Trigonal Sn4CdHg3S8 from first principles

Sn4CdHg3S8 was built from SnHgS2 (P-3m1) by replacing 25% of the Hg by Cd in an ordered pattern.

How was it computed?
Structure relaxed by r2SCAN in the program VASP. Relaxed separately: PBEsol (VASP) and the machine-learned potential PET-OMat-S.

Computing times, on virtual CPUs of a shared Intel Xeon server
Method | k-points | One run
r2SCAN (VASP) | 5×5×3 | 3.9 min on 4 CPUs
PBEsol (VASP) | 5×5×3 | 6.2 min on 1 CPU
PET-OMat-S | n/a | under 1 s on 1 CPU
One run is the wall time to compute the 16-atom cell from scratch, at fixed geometry with those k-points, plus any analysis of its bands, orbitals and charges, which differs between methods.

A machine-learned potential finds that this structure, once disturbed, distorts and gains at least 23 meV per atom. The formation energy's elemental references include the S8 molecule.

What does the calculation predict?
Formation energy (eV/atom): r2SCAN gives −0.318, PBEsol gives −0.250, PET-OMat-S gives −0.260
Volume per atom (Å³): r2SCAN gives 26.40, PBEsol gives 24.78, PET-OMat-S gives 28.69
Bulk modulus (GPa): PET-OMat-S gives 15

It has no band gap in r2SCAN.

What is known of its stability?
At 0 K, PET-OMat-S finds a vibration that is very soft or unstable.

Where are the atoms?
The crystal is trigonal (P-3m1). Its primitive cell in fractional coordinates:
a, b, c = 7.308, 7.308, 9.134 Å; α, β, γ = 90°, 90°, 120°
S 0.1669 0.3338 0.3381
S 0.1669 0.8331 0.3381
S 0.6667 0.3333 0.3387
S 0.6662 0.8331 0.3381
S 0.3338 0.1669 0.6619
S 0.3333 0.6667 0.6613
S 0.8331 0.1669 0.6619
S 0.8331 0.6662 0.6619
Sn 0 0 0.5
Sn 0 0.5 0.5
Sn 0.5 0 0.5
Sn 0.5 0.5 0.5
Cd 0 0 0
Hg 0 0.5 0
Hg 0.5 0 0
Hg 0.5 0.5 0

Sn has 6 S at 2.57 to 2.58 Å.